Relaxed structures: CrPdAs

Films of CrPdAs with (001) faces were cut to different thicknesses. Each has the bulk's composition, and bare surfaces. Indices refer to the conventional cell of the ordered crystal (Pnma). The in-plane lattice was held at the bulk's, and all atoms relaxed.

The (001) surface of CrPdAs (Pnma), 3.8 Å film, spin-polarized, relaxed in PBEsol:
6
Lattice="6.2416 0 0 0 3.7757 0 0 0 15.6022" pbc="T T F"
As 4.68 2.832 6.712
Cr 0.163 0.944 6.787
Pd 2.181 2.832 7.404
Pd 4.061 0.944 8.199
Cr 6.079 2.832 8.815
As 1.562 0.944 8.89

The (001) surface of CrPdAs (Pnma), 7.5 Å film, spin-polarized, relaxed in PBEsol:
12
Lattice="6.2416 0 0 0 3.7757 0 0 0 19.3742" pbc="T T F"
Cr 0.136 0.944 6.791
As 4.808 2.832 6.771
Pd 2.214 2.832 7.332
Pd 4.034 0.944 8.271
As 1.539 0.944 8.784
Cr 5.993 2.832 9.134
Cr 2.873 2.832 10.24
As 4.66 0.944 10.59
Pd 0.913 0.944 11.103
Pd 5.335 2.832 12.042
Cr 3.257 0.944 12.583
As 1.687 2.832 12.603

The (001) surface of CrPdAs (Pnma), 11.3 Å film, spin-polarized, relaxed in PBEsol:
18
Lattice="6.2416 0 0 0 3.7757 0 0 0 23.1462" pbc="T T F"
Cr 0.07 0.944 6.78
As 4.743 2.832 6.767
Pd 2.162 2.832 7.332
Pd 3.977 0.944 8.289
As 1.479 0.944 8.764
Cr 5.934 2.832 9.124
Cr 2.882 2.832 10.266
As 4.572 0.944 10.623
Pd 0.897 0.944 11.095
Pd 5.344 2.832 12.052
As 1.67 2.832 12.523
Cr 3.359 0.944 12.88
Cr 0.307 0.944 14.023
As 4.763 2.832 14.382
Pd 2.264 2.832 14.857
Pd 4.079 0.944 15.814
As 1.499 0.944 16.379
Cr 6.172 2.832 16.367

The (001) surface of CrPdAs (Pnma), 15.1 Å film, spin-polarized, relaxed in PBEsol:
24
Lattice="6.2416 0 0 0 3.7757 0 0 0 26.9182" pbc="T T F"
Cr 0.103 0.944 6.785
As 4.78 2.832 6.772
Pd 2.195 2.832 7.333
Pd 4.005 0.944 8.291
As 1.508 0.944 8.768
Cr 5.969 2.832 9.126
Cr 2.909 2.832 10.264
As 4.602 0.944 10.62
Pd 0.918 0.944 11.099
Pd 5.371 2.832 12.061
As 1.701 2.832 12.514
Cr 3.39 0.944 12.871
Cr 0.27 0.944 14.047
As 4.822 2.832 14.404
Pd 2.251 2.832 14.857
Pd 4.038 0.944 15.819
As 1.481 0.944 16.298
Cr 6.03 2.832 16.655
Cr 2.848 2.832 17.793
As 4.628 0.944 18.15
Pd 0.884 0.944 18.628
Pd 5.316 2.832 19.585
Cr 3.223 0.944 20.133
As 1.659 2.832 20.146
